Relaxed structures: CuAl5

The outermost plane of Al on both faces of a (001) film of CuAl5 was replaced by Mg, Ga or Pt. The film has 12 atoms in its cell. They relaxed, at the in-plane lattice that an earlier step gave it.

A (001) film of CuAl5, about 13 Å thick ({111} on the underlying cubic axes), relaxed in LDA (VASP):
12
Lattice="2.7927 0 0 0 4.8152 0 0 0 24.1291" pbc="T T F"
Al 0 1.984 6.217
Al 1.396 4.402 6.699
Al 1.396 2.149 8.617
Cu 0 4.516 8.897
Al 1.396 0.527 10.888
Al 0 2.932 10.926
Al 0 1.313 13.203
Al 1.396 3.719 13.241
Cu 0 4.545 15.232
Al 1.396 2.096 15.512
Al 1.396 4.658 17.43
Al 0 2.262 17.912

A (001) film of CuAl5, about 13 Å thick ({111} on the underlying cubic axes), with Mg for the outermost Al, relaxed in LDA (VASP):
12
Lattice="2.7927 0 0 0 4.8152 0 0 0 24.6998" pbc="T T F"
Mg 0 1.957 6.295
Al 1.396 4.385 7.096
Al 1.396 2.125 8.915
Cu 0 4.521 9.223
Al 1.396 0.519 11.197
Al 0 2.919 11.217
Al 0 1.327 13.483
Al 1.396 3.726 13.503
Cu 0 4.54 15.476
Al 1.396 2.121 15.785
Al 1.396 4.676 17.603
Mg 0 2.289 18.405

A (001) film of CuAl5, about 13 Å thick ({111} on the underlying cubic axes), with Ga for the outermost Al, relaxed in LDA (VASP):
12
Lattice="2.7927 0 0 0 4.8152 0 0 0 24.6998" pbc="T T F"
Ga 0 2.08 6.456
Al 1.396 4.5 7.024
Al 1.396 2.151 8.884
Cu 0 4.509 9.201
Al 1.396 0.528 11.174
Al 0 2.925 11.207
Al 0 1.32 13.493
Al 1.396 3.718 13.526
Cu 0 4.551 15.499
Al 1.396 2.094 15.816
Al 1.396 4.561 17.676
Ga 0 2.166 18.244

A (001) film of CuAl5, about 13 Å thick ({111} on the underlying cubic axes), with Pt for the outermost Al, relaxed in LDA (VASP):
12
Lattice="2.7927 0 0 0 4.8152 0 0 0 24.6998" pbc="T T F"
Pt 0 1.576 7.045
Al 1.396 4.097 6.951
Al 1.396 2.144 9.008
Cu 0 4.462 9.226
Al 1.396 0.501 11.185
Al 0 2.922 11.245
Al 0 1.324 13.455
Al 1.396 3.744 13.515
Cu 0 4.598 15.473
Al 1.396 2.101 15.692
Al 1.396 0.149 17.749
Pt 0 2.67 17.655
